Relaxed structures: C3Si5

Films of C3Si5 with (11-20) faces were cut to different thicknesses. Each has the bulk's composition, and bare surfaces. The in-plane lattice was held at the bulk's, and all atoms relaxed.

C3Si5 (R3m), relaxed in PBE:
{"group": "R3m", "cell": {"a": 3.153, "c": 34.713}, "sites": [["C", "3a", 0, 0, 0.1307], ["C", "3a", 0, 0, 0.1774], ["C", "3a", 0, 0, 0.6916], ["Si", "3a", 0, 0, 0.3761], ["Si", "3a", 0, 0, 0.4447], ["Si", "3a", 0, 0, 0.6368], ["Si", "3a", 0, 0, 0.8627], ["Si", "3a", 0, 0, 0.9302]]}

The (11-20) surface of C3Si5 (R3m), 4.8 Å film, relaxed in PBE:
24
Lattice="11.7131 0.0276 0 -0.8615 5.393 0 0 0 16.1769" pbc="T T F"
Si 9.031 2.752 5.812
Si 10.436 0.944 6.471
C 0.528 0.892 6.612
C 4.193 3.483 6.679
C 5.561 3.557 6.704
Si 0.586 4.705 6.664
Si 6.902 2.249 6.876
Si 2.971 4.895 6.873
C 4.642 0.785 8.088
C 6.134 0.927 8.088
Si 1.09 1.893 8.088
Si 3.493 2.32 8.088
Si 10.026 3.032 8.088
C 0.126 3.541 8.088
Si 6.256 4.704 8.088
Si 8.606 4.915 8.088
Si 6.902 2.249 9.301
Si 2.971 4.895 9.304
C 4.193 3.483 9.498
C 5.561 3.557 9.473
Si 0.586 4.705 9.513
C 0.528 0.892 9.565
Si 10.436 0.944 9.706
Si 9.031 2.752 10.365

The (11-20) surface of C3Si5 (R3m), 6.4 Å film, relaxed in PBE:
32
Lattice="11.7131 0.0276 0 -0.8615 5.393 0 0 0 17.7654" pbc="T T F"
Si 8.786 2.611 5.626
Si 10.396 1.075 6.433
Si 6.48 1.746 6.473
Si 3.308 5.319 6.521
C 0.541 0.995 6.572
C 5.515 3.406 6.712
C 4.165 3.59 6.721
Si 0.806 5.02 6.868
Si 10.049 3.08 7.885
Si 8.624 4.929 7.897
Si 1.109 1.99 8.038
C 0.191 3.675 8.032
Si 6.266 4.586 8.042
Si 3.538 2.389 8.086
C 4.595 0.771 8.201
C 6.155 0.866 8.189
C 4.164 3.467 9.564
C 5.725 3.562 9.576
C 0.622 0.978 9.733
Si 6.696 1.89 9.723
Si 0.679 4.687 9.727
Si 3.108 5.086 9.68
Si 10.48 0.384 9.88
Si 9.055 2.232 9.868
Si 1.237 2.323 10.897
C 4.596 0.893 11.044
C 5.946 0.709 11.054
Si 3.739 2.622 11.244
C 0.111 3.692 11.193
Si 9.966 3.772 11.332
Si 6.049 4.442 11.292
Si 8.355 5.307 12.139

The (11-20) surface of C3Si5 (R3m), 7.9 Å film, relaxed in PBE:
40
Lattice="11.7131 0.0276 0 -0.8615 5.393 0 0 0 19.3538" pbc="T T F"
Si 8.712 2.774 5.726
Si 10.43 1.192 6.391
C 0.552 1.006 6.541
Si 6.45 1.782 6.477
Si 3.285 5.316 6.528
C 5.475 3.407 6.749
C 4.117 3.602 6.777
Si 0.834 5.041 6.847
Si 8.591 4.867 7.636
Si 10.133 3.121 7.869
Si 1.123 1.95 8.07
Si 3.536 2.39 8.134
C 0.257 3.672 8.07
Si 6.222 4.583 8.053
C 4.584 0.779 8.195
C 6.166 0.878 8.163
Si 10.438 0.415 9.677
C 0.578 0.972 9.677
Si 6.675 1.905 9.677
Si 9.033 2.248 9.677
C 4.122 3.449 9.677
C 5.709 3.585 9.677
Si 0.697 4.704 9.677
Si 3.131 5.122 9.677
C 4.584 0.779 11.159
C 6.166 0.878 11.191
Si 3.536 2.39 11.22
Si 1.123 1.95 11.284
C 0.257 3.672 11.284
Si 6.222 4.583 11.3
Si 10.133 3.121 11.484
Si 8.591 4.867 11.718
Si 0.834 5.041 12.507
C 5.475 3.407 12.605
C 4.117 3.602 12.577
C 0.552 1.006 12.813
Si 3.285 5.316 12.826
Si 6.45 1.782 12.877
Si 10.43 1.192 12.962
Si 8.712 2.774 13.628
